Relaxed structures from a DFT study of interstitial Ar in ZrO2 (P42/nmc)

They can include metastable forms and reference structures, such as a clean host or a free molecule. Learned potentials proposed many of the starting structures, and made any amorphous part.

A periodic cell (ArO96Zr48), relaxed in r2SCAN:
145
Lattice="0 -7.2017 10.4544 7.2017 -10.8025 0 7.2017 10.8025 0" pbc="T T T"
O 8.086 -6.299 0.244
O 4.521 -2.711 0.234
O 4.524 4.494 0.249
O 8.081 8.111 0.239
O 7.684 -9.899 0.347
O 4.442 -6.275 0.265
O 8.162 -2.726 0.301
O 11.652 -2.727 0.301
O 8.104 0.899 0.263
O 11.701 0.904 0.263
O 8.153 4.526 0.266
O 4.924 0.899 0.352
Zr 8.023 -8.009 1.312
Zr 4.509 -4.501 1.316
Zr 8.107 -4.507 1.327
Zr 11.703 -4.514 1.323
Zr 0.798 -0.977 1.319
Zr 4.584 -0.998 1.304
Zr 8.116 -0.904 1.3
Zr 11.679 -0.907 1.291
Ar 2.7 0.894 1.303
Zr 8.124 2.714 1.279
Zr 11.694 2.711 1.286
Zr 4.601 2.775 1.323
Zr 8.102 6.312 1.306
O 9.904 -7.708 2.28
O 2.703 -4.475 2.324
O 6.305 -4.506 2.34
O 2.701 -1.309 2.257
O 9.903 2.687 2.322
O 6.303 6.298 2.342
O 6.287 -8.085 2.365
O 9.905 -4.528 2.362
O 6.318 -0.918 2.368
O 9.903 -0.896 2.353
O 13.474 -0.918 2.373
O 6.334 2.718 2.37
O 4.495 -6.293 2.865
O 8.042 -6.258 2.897
O 4.569 -2.75 2.881
O 0.832 -2.749 2.883
O 8.113 -2.715 2.89
O 11.69 -2.716 2.893
O 8.097 0.889 2.871
O 11.71 0.906 2.87
O 4.569 4.543 2.899
O 8.116 4.513 2.866
O 8.12 -9.926 3.023
O 4.484 0.924 3.025
Zr 6.286 -9.908 3.942
Zr 2.705 -6.308 3.911
Zr 6.279 -6.299 3.935
Zr 9.909 -6.285 3.886
Zr 2.699 -2.717 3.867
Zr 6.321 -2.7 3.938
Zr 9.901 -2.701 3.934
Zr 13.477 -2.706 3.936
Zr 6.317 0.898 3.942
Zr 9.904 0.898 3.896
Zr 6.337 4.506 3.933
Zr 2.701 0.911 4.122
O 2.71 -4.527 4.916
O 9.905 2.692 4.912
O 6.317 -11.701 4.977
O 6.312 -8.11 4.979
O 9.895 -8.072 4.987
O 6.296 -4.5 4.968
O 9.898 -4.476 4.973
O 13.512 -4.502 4.972
O 2.707 -0.919 4.971
O 6.287 -0.893 4.976
O 9.906 -0.898 4.962
O 6.296 2.696 4.98
O 4.508 -9.909 5.477
O 4.517 -6.313 5.484
O 8.093 -6.293 5.501
O 11.695 -6.295 5.5
O 0.914 -2.703 5.481
O 4.506 -2.701 5.482
O 8.09 -2.693 5.501
O 11.713 -2.699 5.501
O 8.099 0.897 5.478
O 8.097 4.495 5.481
O 8.144 -9.9 5.587
O 4.459 0.908 5.587
Zr 4.536 -8.116 6.506
Zr 0.872 -4.495 6.502
Zr 4.534 -4.497 6.501
Zr 8.111 -4.5 6.539
Zr 11.69 -4.506 6.541
Zr 8.105 -0.898 6.53
Zr 11.701 -0.901 6.528
Zr 8.068 2.691 6.509
Zr 8.101 -11.726 6.553
Zr 8.106 -8.069 6.57
Zr 11.699 -8.069 6.574
Zr 4.503 -0.922 6.553
O 2.702 -8.06 7.473
O 2.702 -4.537 7.48
O 6.298 -11.707 7.575
O 9.901 -11.724 7.581
O 6.309 -8.092 7.59
O 9.902 -8.121 7.601
O 6.316 -4.494 7.574
O 9.902 -4.484 7.58
O 13.491 -4.508 7.573
O 6.307 -0.902 7.574
O 9.904 -0.883 7.559
O 6.292 2.701 7.59
O 8.098 -13.519 8.085
O 4.506 -9.888 8.077
O 0.872 -6.307 8.093
O 4.532 -6.294 8.096
O 8.129 -6.303 8.103
O 11.675 -6.304 8.102
O 4.506 -2.712 8.088
O 8.112 -2.676 8.104
O 11.692 -2.678 8.103
O 8.1 0.918 8.079
O 8.107 -9.927 8.152
O 4.497 0.873 8.153
Zr 2.701 -6.299 8.941
Zr 6.286 -13.482 9.12
Zr 2.702 -9.897 9.105
Zr 6.308 -9.927 9.131
Zr 2.702 -2.703 9.12
Zr 6.316 -2.684 9.124
Zr 6.299 0.881 9.134
Zr 9.904 -9.925 9.184
Zr 6.321 -6.306 9.196
Zr 9.901 -6.305 9.152
Zr 13.484 -6.297 9.195
Zr 9.9 -2.679 9.16
O 2.731 -8.074 10.034
O 2.686 -4.53 10.045
O 6.213 -15.231 10.18
O 6.305 -11.707 10.192
O 9.911 -11.746 10.192
O 6.389 -8.175 10.188
O 13.415 -8.168 10.19
O 9.911 -8.1 10.202
O 9.895 -4.5 10.179
O 6.389 -4.434 10.182
O 6.303 -0.903 10.193
O 9.889 -0.86 10.163

A periodic cell (ArO96Zr48, charge +2), relaxed in r2SCAN:
145
Lattice="0 -7.2017 10.4544 7.2017 -10.8025 0 7.2017 10.8025 0" pbc="T T T"
O 8.098 -2.909 0.129
O 8.102 -6.349 0.23
O 4.523 -2.707 0.229
O 4.547 0.841 0.241
O 0.91 0.883 0.244
O 8.148 4.569 0.181
O 4.464 -6.363 0.258
O 11.736 -2.739 0.256
O 11.643 0.841 0.26
O 4.565 4.417 0.265
O 8.121 8.073 0.278
O 8.22 0.81 0.378
Zr 8.129 -1.153 1.067
Zr 8.213 2.767 1.129
Zr 4.349 2.615 1.226
Zr 8.078 -8.135 1.286
Zr 8.106 -4.61 1.343
Zr 11.732 -4.564 1.313
Zr 4.488 -4.527 1.251
Zr 4.503 -0.968 1.301
Zr 11.792 -0.979 1.291
Zr 0.948 -0.931 1.294
Zr 11.726 2.656 1.297
Zr 8.137 6.312 1.324
O 6.28 -1.075 2.214
O 10.003 -1 2.246
O 6.335 -8.055 2.333
O 9.87 -8.039 2.335
O 6.271 -4.542 2.329
O 9.899 -4.456 2.323
O 6.151 3.122 2.265
O 2.722 -4.557 2.351
O 13.575 -0.974 2.354
O 2.73 -0.892 2.366
O 9.876 2.387 2.375
O 6.366 6.276 2.369
O 6.922 1.939 2.57
O 8.145 -9.893 2.826
O 8.115 -2.723 2.798
O 11.918 0.882 2.842
O 8.157 4.432 2.847
O 4.452 -6.427 2.878
O 8.104 -6.249 2.88
O 4.477 -2.755 2.862
O 11.767 -2.756 2.876
O 0.953 -2.73 2.88
O 4.472 0.994 2.887
O 4.481 4.662 2.929
Ar 8.138 0.065 3.321
Zr 6.3 -2.715 3.841
Zr 2.68 -6.29 3.931
Zr 6.287 -6.291 3.901
Zr 9.901 -6.236 3.941
Zr 9.949 -2.667 3.859
Zr 13.556 -2.67 3.905
Zr 2.673 0.914 3.948
Zr 6.318 4.621 3.936
Zr 6.462 -9.885 3.963
Zr 2.719 -2.713 3.951
Zr 10.355 0.989 4.02
Zr 5.967 0.956 4.27
O 6.389 -8.077 4.936
O 9.907 -8.061 4.946
O 6.324 -4.469 4.931
O 9.849 -4.418 4.945
O 6.355 -11.693 4.97
O 2.663 -4.545 4.966
O 13.541 -4.444 5.001
O 6.106 -0.951 4.979
O 2.726 -0.89 4.969
O 10.021 -0.817 4.965
O 9.942 2.692 5.026
O 6.119 2.822 5.006
O 8.096 -2.59 5.431
O 4.628 -9.854 5.486
O 8.149 -9.89 5.454
O 4.552 -6.298 5.485
O 8.118 -6.249 5.512
O 11.623 -6.196 5.518
O 4.412 -2.756 5.499
O 0.949 -2.697 5.498
O 11.711 -2.676 5.471
O 8.07 4.48 5.481
O 4.396 0.93 5.576
O 7.84 0.944 5.614
Zr 8.096 -11.698 6.515
Zr 8.111 -8.052 6.518
Zr 0.884 -4.493 6.541
Zr 4.505 -4.517 6.537
Zr 8.103 -4.415 6.492
Zr 11.677 -4.432 6.55
Zr 11.693 -0.918 6.543
Zr 4.505 -8.039 6.59
Zr 11.661 -7.965 6.576
Zr 4.479 -0.986 6.569
Zr 8.071 -0.879 6.594
Zr 8.067 2.726 6.592
O 6.313 -8.109 7.543
O 9.874 -11.765 7.59
O 6.311 -11.703 7.561
O 2.686 -8.088 7.604
O 9.884 -8.079 7.573
O 2.703 -4.535 7.579
O 6.298 -4.509 7.558
O 9.893 -4.455 7.575
O 13.475 -4.514 7.593
O 6.29 -0.919 7.604
O 9.884 -0.906 7.575
O 6.271 2.711 7.609
O 8.111 -9.928 8.033
O 8.089 -13.552 8.099
O 4.487 -9.915 8.068
O 0.879 -6.305 8.101
O 4.505 -6.341 8.106
O 8.108 -6.309 8.133
O 11.676 -6.318 8.12
O 4.503 -2.702 8.1
O 8.088 -2.695 8.063
O 11.707 -2.655 8.083
O 4.493 0.856 8.108
O 8.097 0.895 8.158
Zr 6.293 -13.558 9.146
Zr 6.306 -9.995 9.077
Zr 9.909 -10.024 9.093
Zr 2.703 -9.916 9.15
Zr 2.674 -6.35 9.126
Zr 6.319 -6.341 9.133
Zr 13.479 -6.341 9.149
Zr 2.69 -2.739 9.123
Zr 9.893 -2.693 9.112
Zr 9.88 -6.382 9.184
Zr 6.301 -2.726 9.155
Zr 6.265 0.861 9.164
O 6.432 -8.172 10.1
O 9.842 -8.23 10.118
O 6.259 -15.35 10.207
O 6.223 -11.77 10.162
O 9.993 -11.789 10.19
O 2.686 -8.122 10.199
O 13.519 -8.124 10.198
O 6.448 -4.556 10.169
O 2.732 -4.548 10.184
O 9.864 -4.504 10.183
O 6.28 -0.934 10.207
O 9.964 -0.9 10.178

A periodic cell (ArO96Zr48, charge +4), relaxed in r2SCAN:
145
Lattice="0 -7.2017 10.4544 7.2017 -10.8025 0 7.2017 10.8025 0" pbc="T T T"
O 4.498 -6.307 0.225
O 8.199 -2.704 0.243
O 11.631 -2.687 0.23
O 4.526 0.834 0.2
O 8.101 0.873 0.215
O 11.75 0.934 0.246
O 8.113 4.512 0.211
O 8.076 8.073 0.224
O 4.51 -2.731 0.27
O 0.748 0.809 0.284
O 8.035 -6.36 0.369
O 4.444 4.394 0.364
Zr 4.499 -4.535 1.333
Zr 8.099 -4.459 1.327
Zr 11.682 -4.44 1.333
Zr 0.893 -0.962 1.303
Zr 4.517 -0.946 1.333
Zr 8.119 -0.901 1.301
Zr 11.702 -0.829 1.303
Zr 8.122 2.659 1.262
Zr 11.685 2.7 1.295
Zr 8.127 6.304 1.31
Zr 8.059 -8.245 1.395
Zr 4.487 2.49 1.373
O 6.329 -0.901 2.316
O 13.495 -0.928 2.332
O 6.304 2.653 2.334
O 9.916 2.741 2.339
O 6.311 6.33 2.332
O 6.249 -8.156 2.383
O 9.91 -8.144 2.423
O 2.703 -4.481 2.358
O 6.304 -4.471 2.369
O 9.885 -4.53 2.356
O 2.687 -0.903 2.365
O 9.907 -0.949 2.375
O 4.516 -6.269 2.836
O 11.691 -2.771 2.826
O 8.11 -2.738 2.845
O 4.51 0.866 2.817
O 8.164 0.928 2.799
O 11.678 0.865 2.848
O 4.507 4.512 2.793
O 8.098 4.518 2.833
O 8.092 -9.894 2.881
O 8.096 -6.355 2.888
O 0.914 -2.71 2.86
O 4.509 -2.674 2.888
Zr 13.483 -2.767 3.849
Zr 6.383 1.044 3.826
Zr 6.267 -9.867 3.898
Zr 2.698 -6.301 3.901
Zr 6.309 -6.321 3.895
Zr 9.897 -6.289 3.904
Zr 6.319 -2.762 3.91
Zr 2.713 -2.672 3.907
Zr 9.893 -2.705 3.899
Zr 2.684 0.943 3.92
Zr 9.904 0.901 3.919
Zr 6.294 4.548 3.853
O 6.294 -11.738 4.916
O 6.402 -0.82 4.852
O 9.912 2.688 4.941
O 6.519 2.804 4.891
O 6.337 -8.097 4.963
O 9.851 -8.096 5.012
O 6.289 -4.556 4.967
O 2.844 -4.457 4.961
O 9.915 -4.487 4.952
O 13.516 -4.514 4.952
O 9.899 -0.91 4.989
O 2.832 -0.836 5.015
O 4.66 1.119 5.312
O 4.499 -6.362 5.433
O 11.707 -6.316 5.427
O 0.955 -2.74 5.443
O 8.064 -2.695 5.443
O 11.722 -2.698 5.448
O 4.538 -9.913 5.466
O 8.065 -9.908 5.459
O 8.118 -6.25 5.465
O 4.693 -2.663 5.54
O 8.13 0.905 5.46
O 8.254 4.567 5.493
Zr 4.88 -0.675 6.156
Zr 7.838 -11.752 6.307
Zr 4.509 -4.612 6.427
Zr 4.487 -8.131 6.54
Zr 8.075 -8.035 6.462
Zr 8.088 -4.47 6.527
Zr 11.708 -4.506 6.491
Zr 8.183 -0.901 6.503
Zr 11.656 -0.913 6.494
Zr 8.082 2.73 6.474
Zr 11.64 -8.01 6.575
Zr 0.918 -4.525 6.585
Ar 3.103 -1.77 7.43
O 9.928 -4.551 7.548
O 6.308 -1.089 7.535
O 6.28 2.653 7.527
O 6.245 -11.614 7.562
O 2.67 -8.094 7.577
O 9.888 -8.073 7.625
O 6.274 -8.015 7.559
O 13.497 -4.516 7.558
O 6.219 -4.252 7.574
O 9.93 -0.862 7.589
O 2.748 -4.405 7.659
O 8.775 -10.733 7.93
O 4.495 -6.266 8.041
O 8.251 -2.711 8.032
O 11.704 -2.703 8.046
O 4.443 0.725 7.978
O 8.017 -13.499 8.126
O 4.443 -9.839 8.105
O 7.946 -9.556 8.116
O 0.903 -6.276 8.099
O 11.705 -6.322 8.078
O 8.05 -6.207 8.058
O 8.048 0.818 8.071
Zr 2.621 -9.92 9.138
Zr 2.72 -6.396 9.095
Zr 9.866 -6.261 9.083
Zr 6.252 0.856 9.1
Zr 6.224 -13.539 9.158
Zr 6.131 -9.94 9.208
Zr 6.291 -6.344 9.152
Zr 13.495 -6.328 9.165
Zr 6.578 -2.735 9.174
Zr 9.976 -2.7 9.158
Zr 9.998 -9.806 9.335
O 4.458 -2.902 9.356
Zr 9.546 -13.732 9.475
O 13.407 -8.175 10.134
O 6.313 -15.306 10.188
O 9.923 -11.789 10.189
O 6.321 -11.722 10.205
O 2.677 -8.129 10.198
O 6.307 -8.137 10.184
O 9.945 -8.006 10.247
O 6.373 -4.529 10.212
O 9.887 -4.498 10.185
O 6.219 -0.93 10.185
O 9.906 -0.906 10.197
O 2.587 -4.702 10.358

A periodic cell (ArO96Zr48, charge -2, atomic moments summing to 1.5 μB), relaxed in r2SCAN:
145
Lattice="0 -7.2017 10.4544 7.2017 -10.8025 0 7.2017 10.8025 0" pbc="T T T"
O 8.103 -6.287 0.227
O 4.508 -2.72 0.217
O 4.506 4.507 0.229
O 8.102 8.096 0.218
O 7.693 -9.902 0.298
O 4.445 -6.273 0.275
O 8.167 -2.729 0.306
O 11.646 -2.729 0.309
O 4.917 0.902 0.303
O 8.119 0.899 0.272
O 11.69 0.904 0.271
O 8.161 4.531 0.278
Zr 8.045 -8.041 1.313
Zr 4.505 -4.485 1.308
Zr 8.109 -4.522 1.321
Zr 11.7 -4.528 1.315
Zr 0.827 -0.954 1.32
Zr 4.564 -0.966 1.306
Zr 8.107 -0.906 1.304
Zr 11.691 -0.907 1.298
Ar 2.701 0.896 1.304
Zr 8.112 2.715 1.287
Zr 11.704 2.713 1.293
Zr 4.572 2.751 1.323
Zr 8.103 6.326 1.302
O 9.906 -7.717 2.33
O 2.702 -4.48 2.324
O 6.305 -4.504 2.325
O 2.701 -1.299 2.306
O 9.903 -0.908 2.349
O 9.904 2.709 2.321
O 6.303 6.301 2.327
O 6.269 -8.105 2.383
O 9.905 -4.52 2.358
O 6.338 -0.896 2.386
O 13.458 -0.898 2.39
O 6.348 2.703 2.385
O 4.496 -6.285 2.873
O 8.044 -6.237 2.905
O 0.833 -2.766 2.891
O 4.569 -2.768 2.889
O 8.114 -2.719 2.898
O 11.69 -2.718 2.902
O 8.117 0.896 2.874
O 11.689 0.908 2.873
O 8.115 4.52 2.876
O 4.568 4.565 2.907
O 8.095 -9.919 2.996
O 4.51 0.917 2.997
Zr 6.287 -9.906 3.926
Zr 2.706 -6.299 3.908
Zr 6.282 -6.301 3.929
Zr 9.91 -6.3 3.897
Zr 2.698 -2.698 3.879
Zr 6.319 -2.696 3.931
Zr 9.899 -2.708 3.932
Zr 13.479 -2.701 3.928
Zr 6.318 0.902 3.927
Zr 9.903 0.898 3.905
Zr 6.336 4.503 3.926
Zr 2.701 0.913 4.077
O 2.716 -4.523 4.926
O 9.906 2.7 4.915
O 6.301 -11.708 4.98
O 6.295 -8.102 4.982
O 9.894 -8.075 5.005
O 6.299 -4.499 4.963
O 9.895 -4.479 4.974
O 13.512 -4.5 4.966
O 2.708 -0.913 4.988
O 6.307 -0.897 4.978
O 9.906 -0.903 4.956
O 6.311 2.707 4.983
O 4.496 -9.908 5.483
O 4.509 -6.306 5.487
O 8.087 -6.298 5.506
O 11.697 -6.299 5.506
O 0.914 -2.697 5.484
O 4.513 -2.694 5.484
O 8.097 -2.697 5.51
O 11.707 -2.704 5.509
O 8.113 0.9 5.484
O 8.108 4.502 5.484
O 8.096 -9.899 5.571
O 4.508 0.911 5.571
Zr 4.528 -8.11 6.51
Zr 0.885 -4.492 6.506
Zr 4.52 -4.495 6.504
Zr 8.113 -4.504 6.539
Zr 11.691 -4.507 6.541
Zr 8.103 -0.895 6.531
Zr 11.704 -0.899 6.529
Zr 8.079 2.698 6.513
Zr 8.103 -11.716 6.551
Zr 8.108 -8.08 6.566
Zr 11.698 -8.079 6.571
Zr 4.5 -0.911 6.55
O 2.704 -8.099 7.489
O 2.7 -4.496 7.498
O 6.299 -11.706 7.573
O 9.9 -11.707 7.58
O 6.306 -8.089 7.587
O 9.901 -8.129 7.597
O 6.312 -4.49 7.566
O 9.905 -4.48 7.574
O 13.496 -4.511 7.565
O 6.307 -0.9 7.57
O 9.905 -0.894 7.553
O 6.298 2.698 7.586
O 8.091 -13.51 8.082
O 4.514 -9.897 8.075
O 8.104 -9.92 8.148
O 0.876 -6.308 8.079
O 4.529 -6.291 8.082
O 8.135 -6.298 8.103
O 11.672 -6.307 8.102
O 4.51 -2.7 8.085
O 8.109 -2.679 8.111
O 11.699 -2.684 8.11
O 4.5 0.876 8.149
O 8.095 0.905 8.077
Zr 2.703 -6.299 8.986
Zr 6.295 -13.484 9.131
Zr 2.704 -9.893 9.119
Zr 6.3 -9.922 9.139
Zr 2.701 -2.707 9.134
Zr 6.307 -2.684 9.13
Zr 6.307 0.884 9.139
Zr 9.903 -9.921 9.184
Zr 6.311 -6.306 9.186
Zr 9.902 -6.304 9.156
Zr 13.496 -6.298 9.185
Zr 9.901 -2.681 9.162
O 2.725 -8.098 10.063
O 2.691 -4.506 10.075
O 6.195 -15.234 10.171
O 6.307 -11.706 10.187
O 9.912 -11.731 10.188
O 6.415 -8.172 10.18
O 13.39 -8.169 10.18
O 9.912 -8.1 10.193
O 9.896 -4.5 10.17
O 6.419 -4.433 10.17
O 6.303 -0.901 10.188
O 9.897 -0.874 10.16

A periodic cell (ArO96Zr48, charge -1, atomic moments summing to 0.7 μB), relaxed in r2SCAN:
145
Lattice="0 -7.2017 10.4544 7.2017 -10.8025 0 7.2017 10.8025 0" pbc="T T T"
O 8.106 -6.288 0.224
O 4.506 -2.721 0.214
O 4.507 4.501 0.23
O 8.1 8.099 0.22
O 7.694 -9.904 0.327
O 4.445 -6.276 0.27
O 8.166 -2.728 0.304
O 11.651 -2.728 0.307
O 4.915 0.902 0.331
O 8.109 0.897 0.269
O 11.701 0.904 0.268
O 8.155 4.527 0.273
Zr 8.034 -8.025 1.311
Zr 4.508 -4.492 1.309
Zr 8.107 -4.517 1.322
Zr 11.702 -4.523 1.314
Zr 0.812 -0.969 1.318
Zr 4.576 -0.984 1.304
Zr 8.11 -0.908 1.306
Zr 11.687 -0.908 1.296
Ar 2.7 0.896 1.304
Zr 8.118 2.713 1.285
Zr 11.702 2.712 1.294
Zr 4.587 2.763 1.322
Zr 8.1 6.319 1.3
O 9.908 -7.716 2.299
O 2.702 -4.475 2.32
O 6.306 -4.505 2.331
O 2.699 -1.302 2.275
O 9.905 2.701 2.321
O 6.303 6.299 2.334
O 6.275 -8.107 2.386
O 9.906 -4.527 2.358
O 6.333 -0.895 2.389
O 9.903 -0.904 2.352
O 13.464 -0.901 2.389
O 6.343 2.704 2.385
O 4.498 -6.289 2.87
O 8.043 -6.247 2.898
O 0.829 -2.759 2.883
O 4.57 -2.76 2.881
O 8.113 -2.717 2.895
O 11.691 -2.717 2.899
O 8.11 0.895 2.873
O 11.697 0.905 2.872
O 8.115 4.516 2.872
O 4.571 4.555 2.901
O 8.117 -9.925 3.025
O 4.489 0.922 3.025
Zr 6.285 -9.908 3.932
Zr 2.707 -6.305 3.907
Zr 6.283 -6.303 3.933
Zr 9.912 -6.291 3.884
Zr 2.697 -2.71 3.863
Zr 6.319 -2.694 3.934
Zr 9.899 -2.704 3.932
Zr 13.478 -2.701 3.932
Zr 6.321 0.899 3.933
Zr 9.903 0.897 3.899
Zr 6.337 4.501 3.931
Zr 2.702 0.912 4.103
O 2.715 -4.525 4.915
O 9.909 2.694 4.912
O 6.315 -11.704 4.983
O 6.308 -8.109 4.987
O 9.895 -8.076 4.989
O 6.299 -4.499 4.963
O 9.895 -4.478 4.972
O 13.513 -4.501 4.968
O 2.708 -0.914 4.971
O 6.293 -0.893 4.984
O 9.907 -0.901 4.96
O 6.298 2.699 4.987
O 4.505 -9.91 5.477
O 4.517 -6.311 5.486
O 8.093 -6.296 5.504
O 11.692 -6.297 5.504
O 0.919 -2.701 5.479
O 4.507 -2.697 5.479
O 8.093 -2.694 5.506
O 11.711 -2.702 5.505
O 8.105 0.897 5.479
O 8.102 4.497 5.483
O 8.141 -9.899 5.587
O 4.463 0.909 5.587
Zr 4.536 -8.115 6.505
Zr 0.877 -4.492 6.499
Zr 4.53 -4.496 6.498
Zr 8.112 -4.502 6.538
Zr 11.694 -4.506 6.541
Zr 8.104 -0.897 6.531
Zr 11.704 -0.901 6.529
Zr 8.072 2.693 6.509
Zr 8.101 -11.724 6.552
Zr 8.105 -8.073 6.572
Zr 11.702 -8.072 6.575
Zr 4.503 -0.919 6.554
O 2.704 -8.063 7.474
O 2.702 -4.534 7.479
O 6.3 -11.708 7.577
O 9.901 -11.719 7.578
O 6.307 -8.087 7.592
O 9.902 -8.122 7.597
O 6.314 -4.494 7.569
O 9.905 -4.486 7.575
O 13.496 -4.515 7.57
O 6.308 -0.902 7.575
O 9.906 -0.887 7.556
O 6.297 2.701 7.591
O 8.096 -13.52 8.076
O 4.51 -9.889 8.069
O 0.878 -6.309 8.092
O 4.529 -6.293 8.094
O 8.132 -6.299 8.104
O 11.676 -6.308 8.103
O 4.507 -2.71 8.08
O 8.111 -2.679 8.107
O 11.697 -2.684 8.107
O 8.101 0.914 8.072
O 8.105 -9.923 8.154
O 4.5 0.876 8.154
Zr 2.704 -6.3 8.959
Zr 6.294 -13.484 9.124
Zr 2.706 -9.899 9.113
Zr 6.301 -9.926 9.135
Zr 2.701 -2.703 9.127
Zr 6.31 -2.687 9.125
Zr 6.306 0.883 9.136
Zr 9.905 -9.921 9.185
Zr 6.319 -6.308 9.199
Zr 9.903 -6.304 9.155
Zr 13.49 -6.297 9.198
Zr 9.901 -2.684 9.162
O 2.729 -8.078 10.034
O 2.687 -4.527 10.044
O 6.208 -15.232 10.18
O 6.307 -11.708 10.189
O 9.915 -11.735 10.186
O 6.402 -8.176 10.188
O 13.403 -8.171 10.188
O 9.913 -8.099 10.198
O 9.895 -4.502 10.174
O 6.406 -4.434 10.177
O 6.303 -0.904 10.189
O 9.894 -0.873 10.158

A periodic cell (ArO96Zr48, charge +1, atomic moments summing to 0.9 μB), relaxed in r2SCAN:
145
Lattice="0 -7.2017 10.4544 7.2017 -10.8025 0 7.2017 10.8025 0" pbc="T T T"
O 8.108 -2.897 0.17
O 8.164 4.542 0.228
O 4.463 -6.352 0.304
O 8.136 -6.34 0.283
O 4.532 -2.714 0.256
O 11.76 -2.729 0.33
O 4.582 0.84 0.28
O 0.928 0.906 0.297
O 11.682 0.854 0.348
O 4.523 4.469 0.317
O 8.149 8.114 0.326
O 8.133 0.848 0.574
Zr 8.135 -1.154 1.14
Zr 4.531 -4.526 1.305
Zr 4.524 -0.975 1.325
Zr 4.416 2.629 1.26
Zr 8.129 2.779 1.301
Zr 8.193 6.316 1.335
Zr 8.111 -8.109 1.361
Zr 8.139 -4.596 1.39
Zr 11.762 -4.552 1.389
Zr 11.813 -0.965 1.367
Zr 0.964 -0.91 1.356
Zr 11.728 2.674 1.356
O 6.209 3.376 2.015
O 6.303 -1.143 2.2
O 10.006 -0.949 2.321
O 6.344 -8.065 2.375
O 9.928 -8.027 2.375
O 6.304 -4.517 2.368
O 9.925 -4.462 2.368
O 2.788 -4.416 2.369
O 13.592 -0.919 2.421
O 2.776 -0.811 2.399
O 6.398 6.332 2.396
O 9.91 2.462 2.457
O 8.145 -2.725 2.841
O 8.296 4.652 2.824
O 8.169 -9.865 2.886
O 4.491 -6.37 2.91
O 8.115 -6.259 2.928
O 0.966 -2.669 2.934
O 4.498 -2.692 2.916
O 11.775 -2.719 2.938
O 11.899 0.887 2.909
O 4.602 1.084 2.93
O 11.713 -6.059 3.119
O 7.358 2.34 3.267
Ar 8.067 0.002 3.414
Zr 6.48 4.503 3.834
Zr 6.309 -2.664 3.901
Zr 9.962 -2.642 3.904
Zr 6.466 -9.922 3.999
Zr 2.756 -6.309 4
Zr 6.327 -6.277 3.967
Zr 9.922 -6.22 4.03
Zr 13.576 -2.752 3.976
Zr 2.746 -2.72 3.97
Zr 2.717 0.928 3.976
Zr 10.325 0.979 4.056
Zr 6.004 1.121 4.392
O 6.336 -11.73 5.012
O 6.343 -8.092 4.974
O 9.776 -8.084 4.969
O 13.501 -4.564 5.027
O 2.682 -4.535 4.997
O 6.307 -4.447 4.954
O 9.725 -4.356 4.976
O 2.694 -0.891 4.996
O 6.022 -0.863 4.971
O 9.994 -0.827 5.036
O 9.99 2.683 5.088
O 5.906 2.985 5.188
O 4.611 -9.883 5.532
O 8.107 -9.916 5.501
O 4.549 -6.284 5.53
O 0.898 -2.738 5.544
O 4.42 -2.734 5.542
O 11.705 -2.7 5.52
O 7.992 -2.531 5.489
O 8.121 4.437 5.487
O 8.043 -6.236 5.586
O 4.351 0.973 5.646
O 7.811 1.003 5.692
O 11.25 -6.191 5.759
Zr 8.11 -8.068 6.535
Zr 8.093 -4.382 6.531
Zr 8.096 -11.714 6.553
Zr 4.531 -8.054 6.611
Zr 0.875 -4.526 6.574
Zr 4.5 -4.497 6.578
Zr 11.672 -4.441 6.617
Zr 4.479 -0.954 6.583
Zr 11.702 -0.931 6.586
Zr 11.64 -7.96 6.726
Zr 8.087 -0.848 6.668
Zr 8.093 2.757 6.696
O 6.309 -11.719 7.606
O 9.881 -11.741 7.623
O 6.323 -8.088 7.581
O 2.698 -4.533 7.606
O 6.293 -4.481 7.572
O 13.477 -4.533 7.634
O 9.875 -4.405 7.643
O 6.272 -0.866 7.623
O 9.901 -0.881 7.623
O 2.705 -8.087 7.655
O 9.825 -8.094 7.655
O 6.291 2.726 7.715
O 8.093 -13.551 8.143
O 8.095 -9.95 8.069
O 4.504 -9.896 8.111
O 0.896 -6.297 8.149
O 4.51 -6.328 8.132
O 4.502 -2.691 8.141
O 11.709 -2.664 8.142
O 8.081 -2.643 8.107
O 8.117 -6.263 8.23
O 4.487 0.918 8.185
O 8.11 0.901 8.219
O 11.676 -6.322 8.252
Zr 6.311 -9.992 9.123
Zr 9.88 -9.994 9.137
Zr 6.301 -13.547 9.182
Zr 2.722 -9.914 9.202
Zr 2.705 -6.332 9.178
Zr 6.31 -6.341 9.161
Zr 13.504 -6.329 9.244
Zr 2.7 -2.714 9.178
Zr 6.303 -2.717 9.193
Zr 9.884 -2.731 9.187
Zr 6.273 0.883 9.231
Zr 9.873 -6.345 9.27
O 6.454 -8.17 10.121
O 6.415 -4.545 10.141
O 6.242 -11.769 10.203
O 9.979 -11.753 10.22
O 9.833 -8.194 10.191
O 2.718 -8.108 10.238
O 2.776 -4.537 10.216
O 6.324 -0.925 10.238
O 9.947 -0.901 10.218
O 6.282 -15.325 10.253
O 13.541 -8.113 10.284
O 9.874 -4.517 10.271
